Relaxed structures: SrSeO3

The amount of Sb in SrSeO3 was varied, by putting it in place of one Se atom in cells of 40 and 20 atoms. In each cell the atoms and the lattice relaxed.

SrSeO3 (Pnma), relaxed in r2SCAN:
{"group": "Pnma", "cell": {"a": 12.518, "b": 5.476, "c": 4.469}, "sites": [["O", "4c", 0.0546, 0.25, 0.8759], ["O", "8d", 0.1646, 0.0103, 0.4673], ["Se", "4c", 0.0789, 0.25, 0.5019], ["Sr", "4c", 0.1499, 0.75, 0.9725]]}

Sb substituting for Se in SrSeO3 (Pnma), 12.5% Sb, spin-polarized, relaxed in r2SCAN:
40
Lattice="0.0033 5.5484 4.4242 0.0033 -5.5484 4.4242 12.6486 0 0.0112" pbc="T T T"
O 8.352 0.089 0.205
O 5.691 -1.387 1.699
Se 11.698 -1.387 2.069
O 2.104 0.077 2.062
Sr 4.434 1.408 2.115
O 10.63 -2.687 2.225
O 10.63 -0.087 2.225
Se 1.015 1.381 2.232
Sr 8.242 -1.387 2.314
O 10.416 2.707 2.454
O 6.975 1.436 2.772
O 0.68 -4.102 3.89
O 0.68 1.328 3.89
O 4.234 -2.704 4.294
Sr 1.89 -1.387 4.315
O 4.234 -0.07 4.294
O 4.305 2.845 4.315
Sr 2.045 4.161 4.339
Se 7.303 -4.138 4.434
Se 5.309 -1.387 4.448
Se 7.303 1.363 4.434
Sr 10.709 -4.032 4.534
O 8.395 -2.824 4.523
O 8.395 0.05 4.523
Sr 10.709 1.258 4.534
Se 5.385 4.161 4.46
O 8.355 2.685 4.629
O 12.069 4.161 4.796
O 12.024 -1.387 4.889
O 5.614 -1.387 6.118
O 2.095 -2.842 6.549
O 2.095 0.068 6.549
Sr 4.437 1.366 6.539
O 2.107 2.697 6.487
Se 1.019 1.393 6.656
Sr 8.198 -1.387 6.799
Sb 11.625 -1.387 6.772
O 10.419 0.067 6.878
O 6.978 1.338 7.196
O 4.309 -0.071 8.74

Sb substituting for Se in SrSeO3 (Pnma), 12.5% Sb, spin-polarized, relaxed in PBEsol (doubtful):
40
Lattice="0.0057 5.5637 4.3411 0.0057 -5.5637 4.3411 12.6247 0 0.0177" pbc="T T T"
O 8.333 0.086 0.188
O 5.715 -1.391 1.708
O 2.087 0.076 2.047
Se 11.682 -1.391 2.076
Sr 4.402 1.413 2.089
O 10.604 -2.699 2.183
O 10.604 -0.083 2.183
Se 0.987 1.392 2.192
Sr 8.235 -1.391 2.262
O 10.405 2.719 2.384
O 6.925 1.442 2.682
O 0.634 -4.13 3.855
O 0.634 1.348 3.855
O 4.24 -2.714 4.227
Sr 1.924 -1.391 4.248
O 4.24 -0.068 4.227
O 4.303 2.85 4.251
Sr 2.066 4.173 4.272
Se 7.268 -4.152 4.351
Sr 10.666 -4.048 4.441
O 8.37 -2.83 4.427
Se 5.329 -1.391 4.368
O 8.37 0.048 4.427
Sr 10.666 1.266 4.441
Se 7.268 1.37 4.351
Se 5.398 4.173 4.378
O 8.338 2.696 4.529
O 12.057 -1.391 4.738
O 12.129 4.173 4.707
O 5.647 -1.391 6.045
O 2.092 -2.847 6.436
O 2.092 0.065 6.436
Sr 4.408 1.369 6.43
O 2.093 2.706 6.388
Se 0.993 1.39 6.533
Sb 11.645 -1.391 6.647
Sr 8.224 -1.391 6.655
O 10.411 0.063 6.725
O 6.931 1.34 7.023
O 4.309 -0.068 8.593

Sb substituting for Se in SrSeO3 (Pnma), 12.5% Sb, spin-polarized, relaxed in r2SCAN+rVV10:
40
Lattice="0.0041 5.5063 4.4061 0.0041 -5.5063 4.4061 12.5198 0 0.0136" pbc="T T T"
O 8.27 0.08 0.228
O 5.613 -1.377 1.691
O 2.082 0.069 2.033
Se 11.585 -1.377 2.087
Sr 4.397 1.395 2.082
Se 0.998 1.374 2.208
O 10.52 -2.675 2.252
Sr 8.151 -1.377 2.334
O 10.52 -0.079 2.252
O 10.306 2.678 2.464
O 6.921 1.419 2.764
O 0.69 -4.085 3.873
O 0.69 1.332 3.873
O 4.193 -2.692 4.251
Sr 1.871 -1.377 4.274
O 4.193 -0.061 4.251
O 4.26 2.815 4.27
Sr 2.015 4.13 4.298
Se 7.224 -4.108 4.433
Se 5.265 -1.377 4.415
Se 7.224 1.354 4.433
Se 5.336 4.13 4.426
Sr 10.609 -4.006 4.542
O 8.309 -2.793 4.538
O 8.309 0.04 4.538
Sr 10.609 1.253 4.542
O 8.274 2.674 4.634
O 11.928 4.13 4.786
O 11.887 -1.377 4.869
O 5.545 -1.377 6.091
O 2.086 2.684 6.439
O 2.076 -2.811 6.489
O 2.076 0.058 6.489
Sr 4.401 1.358 6.488
Se 1.002 1.379 6.614
Sr 8.11 -1.377 6.792
Sb 11.515 -1.377 6.759
O 10.311 0.075 6.87
O 6.925 1.334 7.17
O 4.264 -0.062 8.676

Sb substituting for Se in SrSeO3 (Pnma), 12.5% Sb, spin-polarized, relaxed in HSE06:
40
Lattice="0.0021 5.5903 4.41 0.0021 -5.5903 4.41 12.7651 0 0.0075" pbc="T T T"
O 8.411 0.106 0.172
O 5.779 -1.398 1.699
Se 11.805 -1.398 2.013
O 2.116 0.094 2.084
Sr 4.459 1.423 2.143
O 10.74 -2.69 2.154
O 10.74 -0.105 2.154
Se 1.03 1.39 2.244
O 2.104 2.707 2.168
Sr 8.332 -1.398 2.261
O 10.52 2.742 2.426
O 7.007 1.457 2.756
O 0.656 -4.112 3.88
O 0.656 1.317 3.88
O 4.273 -2.706 4.318
Sr 1.909 -1.398 4.336
O 4.273 -0.089 4.318
O 4.356 2.885 4.342
O 4.356 5.5 4.342
Se 7.372 -4.164 4.396
Se 7.372 1.369 4.396
Sr 2.089 4.193 4.358
Sr 10.792 -4.049 4.482
O 8.47 -2.865 4.456
Se 5.345 -1.398 4.454
O 8.47 0.07 4.456
Sr 10.792 1.254 4.482
Se 5.435 4.193 4.466
O 8.413 2.689 4.582
O 12.206 4.193 4.748
O 12.164 -1.398 4.883
O 5.687 -1.398 6.103
O 2.118 2.701 6.494
O 2.106 0.088 6.578
Sr 4.462 1.372 6.553
Sb 11.723 -1.398 6.744
Se 1.032 1.405 6.654
Sr 8.28 -1.398 6.752
O 10.522 0.053 6.836
O 7.009 1.338 7.166

Sb substituting for Se in SrSeO3 (Pnma), 25% Sb, spin-polarized, relaxed in r2SCAN:
20
Lattice="-0.019 0 -4.2587 0 -5.7025 0 -12.8608 0 -0.0604" pbc="T T T"
Se -5.503 -4.277 -4.273
Se -7.412 -1.426 -4.274
O -4.422 -5.599 -4.158
Sr -2.105 -4.277 -4.178
O -4.422 -2.955 -4.158
O -0.51 -1.426 -4.135
O -7.076 -1.426 -2.623
O -10.746 -5.595 -2.259
O -10.746 -2.959 -2.259
Sr -8.377 -4.277 -2.25
Se -11.845 -4.277 -2.142
Sr -4.472 -1.426 -2.051
Sb -0.974 -1.426 -2.054
O -2.206 -2.851 -2.041
O -2.206 0 -2.041
O -5.849 -4.277 -1.661
O -12.217 -4.277 -0.505
O -8.486 -2.744 -0.139
Sr -10.759 -1.426 -0.11
O -8.486 -0.107 -0.139

Sb substituting for Se in SrSeO3 (Pnma), 25% Sb, spin-polarized, relaxed in PBEsol:
20
Lattice="-0.0156 0 -4.2081 0 -5.7076 0 -12.8031 0 -0.0496" pbc="T T T"
Se -5.497 -4.281 -4.227
Se -7.352 -1.427 -4.209
O -4.401 -5.609 -4.126
Sr -2.113 -4.281 -4.143
O -4.401 -2.952 -4.126
O -0.454 -1.427 -4.111
O -7.002 -1.427 -2.549
O -10.709 -5.605 -2.206
Sr -8.367 -4.281 -2.198
O -10.709 -2.956 -2.206
Se -11.824 -4.281 -2.104
O -2.187 -5.706 -2.032
O -2.187 -2.856 -2.032
Sr -4.416 -1.427 -2.043
Sb -0.939 -1.427 -2.03
O -5.859 -4.281 -1.675
O -12.213 -4.281 -0.459
O -8.445 -2.752 -0.111
Sr -10.686 -1.427 -0.085
O -8.445 -0.102 -0.111

Sb substituting for Se in SrSeO3 (Pnma), 25% Sb, spin-polarized, relaxed in r2SCAN+rVV10:
20
Lattice="-0.0232 0 -4.2507 0 -5.6567 0 -12.7308 0 -0.0733" pbc="T T T"
Se -5.458 -4.243 -4.26
Se -7.332 -1.414 -4.287
Sr -2.079 -4.243 -4.151
O -4.381 -5.563 -4.132
O -4.381 -2.922 -4.132
O -0.517 -1.414 -4.12
O -7.028 -1.414 -2.628
O -10.639 -5.559 -2.288
Sr -8.286 -4.243 -2.277
O -10.639 -2.926 -2.288
Se -11.735 -4.243 -2.159
O -2.195 -5.648 -2.021
O -2.195 -2.837 -2.021
Sr -4.438 -1.414 -2.031
Sb -0.963 -1.414 -2.033
O -5.771 -4.243 -1.664
O -12.079 -4.243 -0.513
O -8.399 -2.732 -0.173
O -8.399 -0.097 -0.173
Sr -10.652 -1.414 -0.139

Sb substituting for Se in SrSeO3 (Pnma), 25% Sb, spin-polarized, relaxed in HSE06:
20
Lattice="-0.0137 0 -4.2213 0 -5.7517 0 -13 0 -0.0432" pbc="T T T"
Sr -2.152 -4.314 -4.165
Se -7.49 -1.438 -4.209
O -4.478 -5.627 -4.147
O -4.478 -3.001 -4.147
O -0.465 -1.438 -4.119
O -7.118 -1.438 -2.58
O -10.866 -5.624 -2.195
Sr -8.483 -4.314 -2.186
O -10.866 -3.003 -2.195
Se -11.963 -4.314 -2.099
Sr -4.504 -1.438 -2.057
O -2.214 -2.858 -2.046
Sb -0.985 -1.438 -2.048
O -2.214 -0.018 -2.046
O -5.945 -4.314 -1.647
O -12.377 -4.314 -0.486
O -8.569 -2.747 -0.092
Sr -10.854 -1.438 -0.069
O -8.569 -0.129 -0.092
Se -5.546 -4.314 -0.021
